Crystal record: Be2HgZnSe4 (P3m1)

Be2HgZnSe4 was built from Be2HgZnTe4 (P3m1; itself made from ZnTe by substitution) by replacing Te by Se.

We optimised the atoms and lattice with plane-wave HSE06 in our DFT code, keeping the symmetry. We then ran PBEsol+U (Quantum ESPRESSO; U = 6.5 eV on Zn 3d with atomic projectors) on the result. For comparison we relaxed it with r2SCAN (our DFT code).

Computing times, on virtual CPUs of a shared AMD EPYC server
Method | k-points | One run
HSE06 (our DFT code) | 9×9×2 | 64 s on 4 CPUs
HSE06 (VASP) | 7×7×2 | not given
r2SCAN (our DFT code) | 9×9×2 | 39 s on 1 CPU
PBEsol+U (Quantum ESPRESSO) | 9×9×2 | not given
r2SCAN+D4 (VASP) | 9×9×2 | not given
MGGAC (VASP) | 9×9×2 | not given
B3PW91 (VASP) | 5×5×1 | not given
One run is the wall time to compute the 8-atom cell from scratch, at fixed geometry with those k-points, plus any analysis of its bands, orbitals and charges, which differs between methods. Semilocal runs correct the energies, forces and stresses of HSE06 (VASP) for a coarse k-mesh, and a single run's time leaves them out.

Spin-orbit coupling is left out of the properties listed below, though the crystal holds Hg.

Property | Method and value
Band gap (eV) | HSE06 gives 1.47, r2SCAN gives 0.96, PBEsol+U gives 0.50
Formation energy (eV/atom) | HSE06 gives −0.661, r2SCAN gives −0.648
Volume per atom (Å³) | HSE06 gives 21.38, r2SCAN gives 21.36
Harmonic-mean electron mass (m_e) | r2SCAN gives 0.153
Harmonic-mean hole mass (m_e) | r2SCAN gives 0.38

In HSE06 the gap is direct; the valence edge is mainly Se p; the conduction edge is mainly Se s and Hg s.

At 0 K, PBEsol in our DFT code finds a vibration that is very soft or unstable.

data_Be2HgZnSe4
_symmetry_space_group_name_H-M 'P3m1'
_symmetry_Int_Tables_number 156
_cell_length_a 3.881
_cell_length_b 3.881
_cell_length_c 13.115
_cell_angle_alpha 90
_cell_angle_beta 90
_cell_angle_gamma 120
loop_
_atom_site_label
_atom_site_fract_x
_atom_site_fract_y
_atom_site_fract_z
Be1 0.6667 0.3333 0.2694
Be2 0.3333 0.6667 0.4925
Zn1 0.6667 0.3333 0.7326
Se1 0.3333 0.6667 0.2175
Se2 0.6667 0.3333 0.4392
Se3 0.3333 0.6667 0.6611
Se4 0.6667 0.3333 0.9179
Hg1 0.3333 0.6667 0.0198